Relaxed structures: CrPS4

Sheets with different numbers of (001) layers were taken from layered CrPS4, stacked as in the bulk. Each sheet stands free in vacuum, and its atoms and in-plane lattice relaxed.

A sheet of CrPS4 (C2/m), 1 layer, spin-polarized, relaxed in r2SCAN+rVV10 (VASP):
12
Lattice="6.5197 0.0312 0 -2.5085 6.0179 0 0 0 16.6389" pbc="T T F"
S 3.363 2.34 6.465
S -1.287 5.128 6.465
S 0.103 2.177 7.137
P 4.891 3.356 7.288
S 1.888 5.348 7.446
Cr 0.015 0.023 8.319
Cr 2.053 3.096 8.319
S 4.191 3.82 9.193
P 1.188 5.812 9.351
S 1.966 0.942 9.502
S 5.225 0.81 10.174
S 0.847 4.009 10.174

A sheet of CrPS4 (C2/m), 2 layers, spin-polarized, relaxed in r2SCAN+rVV10 (VASP):
24
Lattice="6.5266 0.0286 0 -2.5136 6.0232 0 0 0 22.7058" pbc="T T F"
S 3.363 2.343 6.415
S -1.294 5.134 6.415
S 0.094 2.184 7.086
P 4.889 3.361 7.241
S 1.884 5.353 7.383
Cr 0.007 0.026 8.264
Cr 2.049 3.104 8.264
S 4.186 3.827 9.147
P 1.174 5.824 9.284
S 1.956 0.949 9.44
S 5.217 0.816 10.108
S 0.834 4.02 10.108
S 3.185 2.461 12.598
S -1.472 5.252 12.598
S -0.08 2.3 13.266
P 4.714 3.477 13.422
S 1.703 5.473 13.559
Cr 6.354 0.174 14.442
Cr 1.868 3.223 14.442
S 4.005 3.947 15.323
P 1 5.94 15.464
S 1.782 1.065 15.619
S 5.04 0.934 16.29
S 0.656 4.138 16.29
